Relaxed structures: GeSi3

In GeSi3, every Ge atom was replaced by C or Sn. Each began in the structure of GeSi3, and the atoms and the lattice relaxed within its symmetry.

GeSi3 (R3m), relaxed in PBE (VASP):
{"group": "R3m", "cell": {"a": 3.911, "c": 19.158}, "sites": [["Ge", "3a", 0, 0, 0.125], ["Si", "3a", 0, 0, 0.2516], ["Si", "3a", 0, 0, 0.625], ["Si", "3a", 0, 0, 0.7484]]}

SnSi3 (R3m), held on the lattice of GeSi3, relaxed in PBE (VASP):
{"group": "R3m", "cell": {"a": 3.911, "c": 19.157}, "sites": [["Si", "3a", 0, 0, 0.2576], ["Si", "3a", 0, 0, 0.376], ["Si", "3a", 0, 0, 0.7428], ["Sn", "3a", 0, 0, 0.8736]]}
